Relaxed structures: ScCu4In3O8

In ScCu4In3O8, one O atom in 16 (site 2 of 4) was replaced by P or S. All runs used one cell of 32 atoms, in which the atoms and the lattice relaxed.

P substituting for O (site 2 of 4) in ScCu4In3O8 (P2/m), 1 in 16, spin-polarized, relaxed in r2SCAN:
32
Lattice="0 6.6215 0 -5.7028 -3.3108 0.2426 -0.4839 -3.3108 11.4936" pbc="T T T"
In -3.085 1.655 0.264
O -4.891 -1.655 1.21
O -2.071 -0.077 1.154
O -2.071 3.387 1.154
O -4.976 1.655 1.252
Cu -4.739 -1.655 3.036
Cu -1.991 -0.168 2.981
Cu -1.991 3.478 2.981
Cu -4.97 1.655 3.074
O -1.893 -0.046 4.805
O -1.893 3.357 4.805
O -4.697 -1.655 4.861
O -4.845 1.655 4.878
Sc -5.628 -3.239 5.8
Sc -5.628 -0.071 5.8
In -2.835 1.655 5.84
In -2.707 -1.655 6.084
O -0.819 1.655 6.712
O -3.818 -3.341 6.893
O -3.818 0.03 6.893
P -0.481 -1.655 7.65
Cu -1.169 1.655 8.532
Cu -4.367 -3.333 8.682
Cu -4.367 0.023 8.682
Cu -2.306 -1.655 8.777
O -1.632 1.655 10.346
O -4.524 -3.278 10.553
O -1.79 -1.655 10.622
O -4.524 -0.033 10.553
In -0.704 -3.304 11.445
In -0.704 -0.007 11.445
In -3.532 -4.966 11.51

P substituting for O (site 2 of 4) in ScCu4In3O8 (P2/m), 1 in 16, spin-polarized, relaxed in PBEsol:
32
Lattice="0 6.6117 0 -5.6943 -3.3058 0.2362 -0.4722 -3.3058 11.4477" pbc="T T T"
In -3.079 1.653 0.274
O -4.882 -1.653 1.204
O -2.066 -0.083 1.156
O -2.066 3.389 1.156
O -4.977 1.653 1.252
Cu -4.725 -1.653 3.02
Cu -1.975 -0.201 2.974
Cu -1.975 3.507 2.974
Cu -4.999 1.653 3.065
O -4.685 -1.653 4.833
O -1.883 -0.053 4.788
O -1.883 3.359 4.788
O -4.845 1.653 4.858
Sc -5.611 -3.23 5.753
Sc -5.611 -0.076 5.753
In -2.826 1.653 5.816
In -2.677 -1.653 6.092
O -0.802 1.653 6.679
O -3.822 -3.34 6.86
O -3.822 0.034 6.86
P -0.428 -1.653 7.65
Cu -1.133 1.653 8.488
Cu -4.384 -3.32 8.637
Cu -4.384 0.014 8.637
Cu -2.294 -1.653 8.727
O -1.612 1.653 10.286
O -4.504 -3.266 10.501
O -4.504 -0.04 10.501
O -1.781 -1.653 10.564
In -3.515 -4.959 11.449
In -0.693 -3.299 11.395
In -0.693 -0.006 11.395

S substituting for O (site 2 of 4) in ScCu4In3O8 (P2/m), 1 in 16, relaxed in r2SCAN:
32
Lattice="0 6.6423 0 -5.7261 -3.3211 0.1586 -0.3176 -3.3211 11.5105" pbc="T T T"
In -3.011 1.661 0.202
O -4.845 -1.661 1.145
O -2.019 -0.064 1.121
O -2.019 3.385 1.121
O -4.915 1.661 1.197
Cu -1.957 -0.105 2.946
Cu -1.957 3.426 2.946
Cu -4.756 -1.661 2.968
Cu -4.919 1.661 3.028
O -4.736 -1.661 4.791
O -1.89 -0.013 4.768
O -4.844 1.661 4.844
O -1.89 3.334 4.768
Sc -5.668 -3.248 5.759
Sc -5.668 -0.074 5.759
In -2.79 -1.661 5.907
In -2.849 1.661 5.852
O -0.836 1.661 6.726
O -3.83 -3.318 6.857
O -3.83 -0.004 6.857
S -0.663 -1.661 7.359
Cu -1.085 1.661 8.561
Cu -4.095 -3.249 8.687
Cu -4.095 -0.072 8.687
Cu -2.179 -1.661 8.836
O -1.39 1.661 10.392
O -4.286 -3.296 10.526
O -4.286 -0.025 10.526
O -1.496 -1.661 10.62
In -3.301 -4.982 11.499
In -0.456 -3.319 11.48
In -0.456 -0.002 11.48

S substituting for O (site 2 of 4) in ScCu4In3O8 (P2/m), 1 in 16, relaxed in PBEsol:
32
Lattice="0 6.6349 0 -5.7213 -3.3175 0.1725 -0.3474 -3.3175 11.4365" pbc="T T T"
In -3.022 1.659 0.213
O -2.026 -0.068 1.126
O -2.026 3.386 1.126
O -4.856 -1.659 1.153
O -4.929 1.659 1.205
Cu -1.951 -0.141 2.941
Cu -1.951 3.459 2.941
Cu -4.753 -1.659 2.968
Cu -4.957 1.659 3.025
O -4.727 -1.659 4.781
O -1.888 -0.026 4.753
O -4.854 1.659 4.829
O -1.888 3.344 4.753
Sc -5.663 -3.242 5.723
Sc -5.663 -0.075 5.723
In -2.846 1.659 5.821
In -2.771 -1.659 5.929
O -0.824 1.659 6.679
O -3.838 -3.325 6.825
O -3.838 0.007 6.825
S -0.604 -1.659 7.353
Cu -1.09 1.659 8.496
Cu -4.14 -3.241 8.635
Cu -4.14 -0.076 8.635
Cu -2.21 -1.659 8.734
O -1.433 1.659 10.308
O -4.329 -3.288 10.463
O -1.552 -1.659 10.53
O -4.329 -0.029 10.463
In -3.342 -4.976 11.426
In -0.503 -3.314 11.398
In -0.503 -0.004 11.398
